Relaxed structures: SiO2

A uniaxial stress strained SiO2 along [11-20]. Positive strain is tensile. The atoms and the rest of the lattice relaxed, so that the only stress is the imposed one.

SiO2 (P6322), -0.8% uniaxial strain along [11-20], relaxed in HSE06 (VASP):
{"group": "C222_1", "cell": {"a": 5.052, "b": 8.803, "c": 8.561}, "sites": [["O", "4a", 0.0826, 0.5, 0.5], ["O", "4b", 0, 0.3348, 0.25], ["O", "8c", 0.2158, 0.2113, 0.4979], ["Si", "8c", 0.0038, 0.3339, 0.437]]}

SiO2 (P6322), -0.8% uniaxial strain along [11-20], relaxed in PBEsol (VASP):
{"group": "C222_1", "cell": {"a": 5.036, "b": 8.781, "c": 8.61}, "sites": [["O", "4a", 0.0862, 0.5, 0.5], ["O", "4b", 0, 0.3338, 0.25], ["O", "8c", 0.2035, 0.2061, 0.5007], ["Si", "8c", 0.0013, 0.3337, 0.063]]}

SiO2 (P6322), -0.8% uniaxial strain along [11-20], relaxed in r2SCAN (VASP):
{"group": "C222_1", "cell": {"a": 5.009, "b": 8.734, "c": 8.574}, "sites": [["O", "4a", 0.0847, 0.5, 0.5], ["O", "4b", 0, 0.3335, 0.25], ["O", "8c", 0.2018, 0.206, 0.5013], ["Si", "8c", 0.0026, 0.3336, 0.0632]]}

SiO2 (P6322), -1.6% uniaxial strain along [11-20], relaxed in HSE06 (VASP) (doubtful: two programs disagree under PBEsol):
{"group": "C222_1", "cell": {"a": 5.011, "b": 8.789, "c": 8.57}, "sites": [["O", "4a", 0.0855, 0.5, 0.5], ["O", "4b", 0, 0.3353, 0.25], ["O", "8c", 0.2111, 0.209, 0.4985], ["Si", "8c", 0.0024, 0.3342, 0.4368]]}

SiO2 (P6322), -1.6% uniaxial strain along [11-20], relaxed in PBEsol (VASP) (doubtful: two programs disagree under PBEsol):
{"group": "C222_1", "cell": {"a": 4.996, "b": 8.768, "c": 8.618}, "sites": [["O", "4a", 0.087, 0.5, 0.5], ["O", "4b", 0, 0.334, 0.25], ["O", "8c", 0.1973, 0.2041, 0.502], ["Si", "8c", 0.0038, 0.3339, 0.0632]]}

SiO2 (P6322), -1.6% uniaxial strain along [11-20], relaxed in r2SCAN (VASP) (doubtful: two programs disagree under PBEsol):
{"group": "C222_1", "cell": {"a": 4.969, "b": 8.722, "c": 8.581}, "sites": [["O", "4a", 0.082, 0.5, 0.5], ["O", "4b", 0, 0.333, 0.25], ["O", "8c", 0.1919, 0.2041, 0.5041], ["Si", "8c", 0.0078, 0.3337, 0.0634]]}

SiO2 (P6322), -2.4% uniaxial strain along [11-20], relaxed in HSE06 (VASP) (doubtful: the cells may differ in a second way, such as a distortion that only some of them made, so their differences needn't come from the stated change):
{"group": "C222_1", "cell": {"a": 4.97, "b": 8.863, "c": 8.472}, "sites": [["O", "4a", 0.0128, 0.5, 0.5], ["O", "4b", 0, 0.3265, 0.25], ["O", "8c", 0.1466, 0.2135, 0.5245], ["Si", "8c", 0.0473, 0.3325, 0.0632]]}

SiO2 (P6322), -2.4% uniaxial strain along [11-20], relaxed in PBEsol (VASP) (doubtful: the cells may differ in a second way, such as a distortion that only some of them made, so their differences needn't come from the stated change):
{"group": "C222_1", "cell": {"a": 4.955, "b": 8.861, "c": 8.495}, "sites": [["O", "4a", 0.0137, 0.5, 0.5], ["O", "4b", 0, 0.3244, 0.25], ["O", "8c", 0.1347, 0.2098, 0.5276], ["Si", "8c", 0.0528, 0.3321, 0.0632]]}

SiO2 (P6322), -2.4% uniaxial strain along [11-20], relaxed in r2SCAN (VASP) (doubtful: the cells may differ in a second way, such as a distortion that only some of them made, so their differences needn't come from the stated change):
{"group": "C222_1", "cell": {"a": 4.928, "b": 8.824, "c": 8.433}, "sites": [["O", "4a", 0.006, 0.5, 0.5], ["O", "4b", 0, 0.3233, 0.25], ["O", "8c", 0.1289, 0.2106, 0.5296], ["Si", "8c", 0.0581, 0.3319, 0.0633]]}

SiO2 (P6322), -2.4% uniaxial strain along [11-20], other dimensions held, relaxed in HSE06 (VASP) (doubtful: the cells may differ in a second way, such as a distortion that only some of them made, so their differences needn't come from the stated change):
{"group": "C222_1", "cell": {"a": 4.97, "b": 8.821, "c": 8.552}, "sites": [["O", "4a", 0.0387, 0.5, 0.5], ["O", "4b", 0, 0.3292, 0.25], ["O", "8c", 0.165, 0.2106, 0.5164], ["Si", "8c", 0.0315, 0.3331, 0.0636]]}

SiO2 (P6322), -2.4% uniaxial strain along [11-20], other dimensions held, relaxed in PBEsol (VASP) (doubtful: the cells may differ in a second way, such as a distortion that only some of them made, so their differences needn't come from the stated change):
{"group": "C222_1", "cell": {"a": 4.955, "b": 8.794, "c": 8.602}, "sites": [["O", "4a", 0.0416, 0.5, 0.5], ["O", "4b", 0, 0.3273, 0.25], ["O", "8c", 0.1532, 0.2061, 0.5192], ["Si", "8c", 0.0365, 0.3326, 0.0637]]}

SiO2 (P6322), -2.4% uniaxial strain along [11-20], other dimensions held, relaxed in r2SCAN (VASP) (doubtful: the cells may differ in a second way, such as a distortion that only some of them made, so their differences needn't come from the stated change):
{"group": "C222_1", "cell": {"a": 4.928, "b": 8.746, "c": 8.566}, "sites": [["O", "4a", 0.0352, 0.5, 0.5], ["O", "4b", 0, 0.3261, 0.25], ["O", "8c", 0.1481, 0.2067, 0.521], ["Si", "8c", 0.041, 0.3324, 0.0641]]}
